Relaxed structures: SrCu2O3

The amount of N in SrCu2O3 was varied, by putting it in place of one O atom (6-fold site) in cells of 24 and 12 atoms. In each cell the atoms and the lattice relaxed.

N substituting for O (6-fold site) in SrCu2O3 (Pmmn), 8.33% N, relaxed in PBE (VASP):
{"group": "Amm2", "cell": {"a": 11.244, "b": 8.096, "c": 7.457}, "sites": [["Cu", "4c", 0.3357, 0, 0.023], ["Cu", "4c", 0.3405, 0, 0.5225], ["Cu", "8f", 0.1642, 0.2493, 0.4753], ["N", "2b", 0.5, 0, 0.5786], ["O", "2b", 0.5, 0, 0.0802], ["O", "4c", 0.1693, 0, 0.9853], ["O", "4c", 0.1716, 0, 0.4875], ["O", "4d", 0, 0.25, 0.9198], ["O", "8f", 0.3303, 0.2491, 0.0141], ["Sr", "2a", 0, 0, 0.222], ["Sr", "2a", 0, 0, 0.7213], ["Sr", "4e", 0.5, 0.2466, 0.2821]]}

N substituting for O (6-fold site) in SrCu2O3 (Pmmn), 16.7% N, relaxed in PBE (VASP):
12
Lattice="0 0 3.8092 4.085 0 0 0 11.0674 0" pbc="T T T"
O 0 1.878 0.095
O 0 9.19 0.095
Cu 2.043 1.811 0.208
Cu 2.043 9.257 0.208
O 2.043 0 0.721
Sr 2.043 5.534 1.613
Sr 0 0 2.117
N 0 5.534 3.163
Cu 0 3.762 3.628
Cu 0 7.305 3.628
O 2.043 3.665 3.69
O 2.043 7.402 3.69
